Relaxed structures: NiAl4

Films of NiAl4 with (110) faces were cut to different thicknesses. Each has the bulk's composition, and bare surfaces. Indices refer to the conventional cell of the ordered crystal (I4/m). On the cubic axes of the simpler crystal in which Al and Ni aren't told apart, (110) is of the type {210}. The in-plane lattice was held at the bulk's, and all atoms relaxed.

The (110) surface of NiAl4 (I4/m), 4.3 Å film, relaxed in PBEsol (VASP):
5
Lattice="4.7275 0.0001 0 -1.5604 3.5097 0 0 0 16.472" pbc="T T F"
Al 3.424 1.522 6.755
Al 0.989 2.541 7.245
Ni 0 0 8.236
Al 2.178 0.968 9.227
Al -0.256 1.988 9.717

The (110) surface of NiAl4 (I4/m), 8.6 Å film, relaxed in PBEsol (VASP):
10
Lattice="4.7275 0.0001 0 -1.5604 3.5097 0 0 0 20.7915" pbc="T T F"
Al 2.209 3.084 6.56
Al -0.081 2.066 7.136
Ni 0.201 0.089 8.631
Al 2.45 1.089 8.621
Al 0.037 2.118 9.983
Al 2.35 3.147 10.809
Al 1.498 0.666 12.171
Ni 3.746 1.665 12.16
Al 2.467 3.199 13.655
Al 0.178 2.181 14.231

The (110) surface of NiAl4 (I4/m), 13.0 Å film, relaxed in PBEsol (VASP):
15
Lattice="4.7275 0.0001 0 -1.5604 3.5097 0 0 0 25.1109" pbc="T T F"
Al 2.317 3.132 6.577
Al 0.037 2.118 7.182
Al 2.542 1.13 8.645
Ni 0.27 0.12 8.693
Al 0.112 2.151 9.999
Al 2.475 3.202 10.872
Al 1.651 0.734 11.705
Ni -0.78 1.755 12.555
Al 1.516 2.776 13.406
Al 0.692 0.308 14.239
Al 3.055 1.358 15.112
Ni 2.898 3.39 16.418
Al 0.625 2.38 16.466
Al 3.13 1.392 17.929
Al 0.85 0.378 18.534

The (110) surface of NiAl4 (I4/m), 17.3 Å film, relaxed in PBEsol (VASP):
20
Lattice="4.7275 0.0001 0 -1.5604 3.5097 0 0 0 29.4304" pbc="T T F"
Al 2.355 3.149 6.591
Al 0.077 2.136 7.185
Al 2.588 1.151 8.646
Ni 0.316 0.141 8.688
Al 0.144 2.166 9.996
Al 2.484 3.206 10.852
Al 1.642 0.73 11.722
Ni 3.935 1.749 12.567
Al 1.571 2.8 13.388
Al 0.743 0.33 14.276
Al 3.204 1.425 15.155
Al 0.816 2.465 16.042
Ni 0.013 0.006 16.864
Al 2.305 1.025 17.708
Al -0.098 2.058 18.579
Al 2.243 3.099 19.435
Ni 3.631 1.614 20.743
Al 1.359 0.604 20.785
Al 2.31 3.129 22.245
Al 0.032 2.116 22.84
